Relaxed structures: Zr2Co2Sn

Films of Zr2Co2Sn with (100) faces were cut to different thicknesses. Each has the bulk's composition, and bare surfaces. Indices refer to the conventional cell of the ordered crystal (P4/mbm). The in-plane lattice was held at the bulk's, and all atoms relaxed.

The (100) surface of Zr2Co2Sn (P4/mbm), 3.5 Å film, relaxed in r2SCAN:
5
Lattice="7.1581 0 0 0 3.271 0 0 0 15.3909" pbc="T T F"
Zr 4.624 0 6.611
Co 2.517 1.635 7
Sn 0 1.635 7.695
Co 4.641 1.635 8.391
Zr 2.534 0 8.78

The (100) surface of Zr2Co2Sn (P4/mbm), 3.5 Å film, relaxed in PBEsol:
5
Lattice="7.0805 0 0 0 3.2681 0 0 0 15.3909" pbc="T T F"
Zr 4.579 0 6.616
Co 2.487 1.634 7.006
Sn 0 1.634 7.695
Co 4.594 1.634 8.385
Zr 2.502 0 8.775

The (100) surface of Zr2Co2Sn (P4/mbm), 7.1 Å film, relaxed in r2SCAN:
10
Lattice="7.1581 0 0 0 3.271 0 0 0 18.9312" pbc="T T F"
Zr 4.67 0 6.671
Co 2.671 1.635 6.851
Sn 0.036 1.635 7.601
Co 4.532 1.635 8.557
Zr 2.408 0 8.89
Zr 5.987 0 10.041
Co 0.953 1.635 10.374
Sn 3.615 1.635 11.33
Co 6.25 1.635 12.08
Zr 1.09 0 12.261

The (100) surface of Zr2Co2Sn (P4/mbm), 7.1 Å film, relaxed in PBEsol:
10
Lattice="7.0805 0 0 0 3.2681 0 0 0 18.9312" pbc="T T F"
Zr 4.611 0 6.694
Co 2.64 1.634 6.895
Sn 0.039 1.634 7.616
Co 4.49 1.634 8.57
Zr 2.382 0 8.908
Zr 5.922 0 10.023
Co 0.949 1.634 10.361
Sn 3.58 1.634 11.315
Co 6.18 1.634 12.036
Zr 1.071 0 12.237

The (100) surface of Zr2Co2Sn (P4/mbm), 14.2 Å film, relaxed in r2SCAN:
20
Lattice="7.1581 0 0 0 3.271 0 0 0 26.0117" pbc="T T F"
Zr 4.624 0 6.627
Co 2.624 1.635 6.811
Sn 7.156 1.635 7.573
Co 4.517 1.635 8.489
Zr 2.373 0 8.859
Zr 5.997 0 10.027
Co 0.937 1.635 10.279
Sn 3.612 1.635 11.22
Co 6.291 1.635 12.127
Zr 1.239 0 12.423
Zr 4.818 0 13.589
Co 2.712 1.635 13.885
Sn 0.032 1.635 14.792
Co 4.516 1.635 15.733
Zr 2.418 0 15.985
Zr 5.952 0 17.152
Co 0.938 1.635 17.523
Sn 3.577 1.635 18.439
Co 6.203 1.635 19.201
Zr 1.044 0 19.384

The (100) surface of Zr2Co2Sn (P4/mbm), 14.2 Å film, relaxed in PBEsol:
20
Lattice="7.0805 0 0 0 3.2681 0 0 0 26.0117" pbc="T T F"
Zr 4.563 0 6.688
Co 2.587 1.634 6.895
Sn 7.077 1.634 7.621
Co 4.473 1.634 8.541
Zr 2.341 0 8.912
Zr 5.93 0 10.049
Co 0.922 1.634 10.313
Sn 3.579 1.634 11.237
Co 6.232 1.634 12.136
Zr 1.238 0 12.438
Zr 4.779 0 13.574
Co 2.691 1.634 13.876
Sn 0.039 1.634 14.775
Co 4.463 1.634 15.699
Zr 2.39 0 15.962
Zr 5.881 0 17.099
Co 0.933 1.634 17.471
Sn 3.537 1.634 18.391
Co 6.127 1.634 19.117
Zr 1.022 0 19.323
